Trigonal RhNi3Ag4 from first principles

RhNi3Ag4 was modelled from CoNi3Cu4 (R3m; itself made from Cu by substitution) by replacing Cu by Ag, then replacing Co by Rh.

The geometry is from PBEsol (420 eV cutoff) under symmetry constraints. Values from the machine-learned potential PET-OMat-S and r2SCAN follow a separate relaxation.

Computing times, on virtual CPUs of a shared AMD EPYC server
Method | k-points | One run
PBEsol | 15×15×15 | 2.2 min on 16 CPUs
r2SCAN | 15×15×15 | 3 min on 16 CPUs
PET-OMat-S | n/a | under 1 s on 1 CPU
One run is the wall time to compute the 8-atom cell from scratch, at fixed geometry with those k-points, plus any analysis of its bands, orbitals and charges, which differs between methods.

Bulk RhNi3Ag4 was computed with parallel spins. At its relaxed geometry under PBEsol, one antiparallel start ends within 15 meV per magnetic atom, so the true order is left open.

The crystal is trigonal (R3m). Its primitive cell in JSON:
{"lattice_angstrom": [[-1.3552, 2.3472, 0.0], [1.3552, 2.3472, 0.0], [-1.3552, -0.7824, -17.562]], "species": ["Rh", "Ni", "Ni", "Ni", "Ag", "Ag", "Ag", "Ag"], "fractional": [[0.6264, 0.7472, 0.1208], [0.3787, 0.2427, 0.864], [0.7461, 0.5078, 0.7617], [0.8747, 0.2507, 0.376], [0.004, 0.992, 0.988], [0.1208, 0.7583, 0.6375], [0.5006, 0.9988, 0.4981], [0.2487, 0.5025, 0.2538]]}

Property | PBEsol | PET-OMat-S | r2SCAN
Formation energy (eV/atom) | 0.238 | 0.229 | n/a
Spin moment per atom (μB) | 0.20 | n/a | 0.32
Volume per atom (Å³) | 13.97 | 14.67 | n/a
Bulk modulus (GPa) | n/a | 135 | n/a

It has no band gap in PBEsol, and the states at the Fermi level are mainly Ni d and Rh d.

At 0 K, PET-OMat-S finds no imaginary vibration in a supercell of 32 atoms. In PBEsol it is unstable against its elements.